Relaxed structures: B6N3As2P

Films of B6N3As2P with (10-10) faces were cut to different thicknesses. Each has the bulk's composition, and bare surfaces. Indices refer to the conventional cell of the ordered crystal (P31m). On the hexagonal axes of the simpler crystal in which As and P aren't told apart, (10-10) is of the type {11-20}. The in-plane lattice was held at the bulk's, and all atoms relaxed.

The (10-10) surface of B6N3As2P (P31m), 4.5 Å film, relaxed in PBE (GPAW):
12
Lattice="5.1482 0 0 0 4.9794 0 0 0 15.9727" pbc="T T F"
As 2.492 1.785 6.095
B 4.13 2.801 6.708
N 4.17 4.236 6.756
B 2.851 4.91 6.935
P 0.073 1.85 7.986
B 1.855 2.696 7.986
N 1.834 4.258 7.986
B 4.989 4.811 7.986
B 2.851 4.91 9.037
N 4.17 4.236 9.217
B 4.13 2.801 9.264
As 2.492 1.785 9.878

The (10-10) surface of B6N3As2P (P31m), 8.9 Å film, relaxed in PBE (GPAW):
24
Lattice="5.1482 0 0 0 4.9794 0 0 0 20.4318" pbc="T T F"
As 2.499 1.794 6.012
B 4.022 2.821 6.84
N 4.088 4.244 7.128
B 2.812 0.002 7.159
B 1.737 2.725 7.801
P 0.063 1.854 7.932
N 1.68 4.301 8.085
B 0.001 4.795 8.18
As 2.64 1.823 9.35
B 4.479 2.709 9.469
B 2.206 4.803 9.517
N 4.662 4.229 9.598
N 2.088 4.229 10.834
B 4.78 4.803 10.915
B 1.905 2.709 10.963
As 0.066 1.823 11.082
N 4.255 4.301 12.347
B 2.575 4.795 12.252
P 2.637 1.854 12.499
B 4.311 2.725 12.631
B 0.238 0.002 13.273
N 1.514 4.244 13.304
B 1.448 2.821 13.592
As 5.073 1.794 14.42

The (10-10) surface of B6N3As2P (P31m), 13.4 Å film, relaxed in PBE (GPAW):
36
Lattice="5.1482 0 0 0 4.9794 0 0 0 24.8909" pbc="T T F"
As 2.457 1.8 6.035
B 4.008 2.836 6.803
N 4.067 4.259 7.118
B 2.769 4.976 7.175
B 1.716 2.723 7.829
P 0.031 1.883 7.902
N 1.698 4.303 8.152
B 5.087 4.826 8.184
As 2.611 1.843 9.393
B 4.387 2.71 9.423
N 4.366 4.291 9.645
B 2.554 4.755 9.651
As 0.061 1.823 10.956
B 1.817 2.701 10.996
N 1.803 4.294 11.036
B 5.116 4.751 11.029
P 2.641 1.871 12.445
B 4.298 2.707 12.445
N 4.337 4.294 12.445
B 2.591 4.819 12.445
As 0.061 1.823 13.934
B 1.817 2.701 13.895
N 1.803 4.294 13.854
B 5.116 4.751 13.862
N 4.366 4.291 15.246
B 2.554 4.755 15.24
As 2.611 1.843 15.498
B 4.387 2.71 15.468
N 1.698 4.303 16.739
B 5.087 4.826 16.707
P 0.031 1.883 16.988
B 1.716 2.723 17.062
B 2.769 4.976 17.716
N 4.067 4.259 17.773
B 4.008 2.836 18.088
As 2.457 1.8 18.856
